Relaxed structures: Co4NiCu3

In Co4NiCu3, one Co atom in 16 (next to 6 Co and 6 Cu) was replaced by Mn or Fe. All runs used one cell of 32 atoms, in which the atoms and the lattice relaxed.

Mn substituting for Co (next to 6 Co and 6 Cu) in Co4NiCu3 (R-3m), 1 in 16, spin-polarized, relaxed in PBEsol:
{"group": "R-3m", "cell": {"a": 9.916, "c": 12.152}, "sites": [["Co", "9d", 0, 0.5, 0.5], ["Co", "18f", 0, 0.2503, 0], ["Co", "18h", 0.0836, 0.1671, 0.669], ["Cu", "18g", 0, 0.2512, 0.5], ["Cu", "18h", 0.0833, 0.1667, 0.1658], ["Mn", "3b", 0, 0, 0.5], ["Ni", "3a", 0, 0, 0], ["Ni", "9e", 0, 0.5, 0]]}

Fe substituting for Co (next to 6 Co and 6 Cu) in Co4NiCu3 (R-3m), 1 in 16, spin-polarized, relaxed in PBEsol:
{"group": "R-3m", "cell": {"a": 9.913, "c": 12.126}, "sites": [["Co", "9d", 0, 0.5, 0.5], ["Co", "18f", 0, 0.2501, 0], ["Co", "18h", 0.0833, 0.1666, 0.6672], ["Cu", "18g", 0, 0.2508, 0.5], ["Cu", "18h", 0.0833, 0.1666, 0.1665], ["Fe", "3b", 0, 0, 0.5], ["Ni", "3a", 0, 0, 0], ["Ni", "9e", 0, 0.5, 0]]}
